Relaxed structures: SrCdGeTe4

Films of SrCdGeTe4 with (100) faces were cut to different thicknesses. Each has the bulk's composition, and bare surfaces. Indices refer to the conventional cell of the ordered crystal (P-42m). The in-plane lattice was held at the bulk's, and all atoms relaxed.

The (100) surface of SrCdGeTe4 (P-42m), 4.2 Å film, relaxed in PBE (Quantum ESPRESSO):
7
Lattice="8.3962 0 0 0 6.9867 0 0 0 15.9896" pbc="T T F"
Te 6.823 1.54 6.551
Te 1.573 5.447 6.551
Ge 0 0 7.995
Sr 4.198 0 7.995
Cd 0 3.493 7.995
Te 1.573 1.54 9.438
Te 6.823 5.447 9.438

The (100) surface of SrCdGeTe4 (P-42m), 12.6 Å film, relaxed in PBE (Quantum ESPRESSO):
21
Lattice="8.3962 0 0 0 6.9867 0 0 0 24.3745" pbc="T T F"
Te 6.79 1.493 6.418
Te 1.607 5.493 6.418
Cd 0 3.493 7.705
Ge 0 0 7.85
Sr 4.198 0 8.285
Te 1.442 1.589 9.396
Te 6.954 5.398 9.396
Te 5.74 1.914 10.703
Te 2.656 5.073 10.703
Sr 0 0 12.187
Cd 4.198 0 12.187
Ge 4.198 3.493 12.187
Te 2.656 1.914 13.672
Te 5.74 5.073 13.672
Te 6.954 1.589 14.979
Te 1.442 5.398 14.979
Sr 4.198 0 16.09
Ge 0 0 16.525
Cd 0 3.493 16.669
Te 1.607 1.493 17.956
Te 6.79 5.493 17.956

The (100) surface of SrCdGeTe4 (P-42m), 21.0 Å film, relaxed in PBE (Quantum ESPRESSO):
35
Lattice="8.3962 0 0 0 6.9867 0 0 0 32.7594" pbc="T T F"
Te 6.783 1.49 6.415
Te 1.613 5.497 6.415
Cd 0 3.493 7.684
Ge 0 0 7.844
Sr 4.198 0 8.291
Te 1.445 1.599 9.379
Te 6.951 5.388 9.379
Te 5.726 1.932 10.712
Te 2.67 5.055 10.712
Sr 0 0 12.124
Cd 4.198 0 12.194
Ge 4.198 3.493 12.237
Te 2.672 1.882 13.709
Te 5.725 5.105 13.709
Te 6.902 1.547 14.862
Te 1.494 5.439 14.862
Ge 0 0 16.38
Sr 4.198 0 16.38
Cd 0 3.493 16.38
Te 1.494 1.547 17.897
Te 6.902 5.439 17.897
Te 5.725 1.882 19.05
Te 2.672 5.105 19.05
Ge 4.198 3.493 20.522
Sr 0 0 20.636
Cd 4.198 0 20.565
Te 2.67 1.932 22.047
Te 5.726 5.055 22.047
Te 6.951 1.599 23.381
Te 1.445 5.388 23.381
Sr 4.198 0 24.468
Ge 0 0 24.915
Cd 0 3.493 25.075
Te 1.613 1.49 26.345
Te 6.783 5.497 26.345
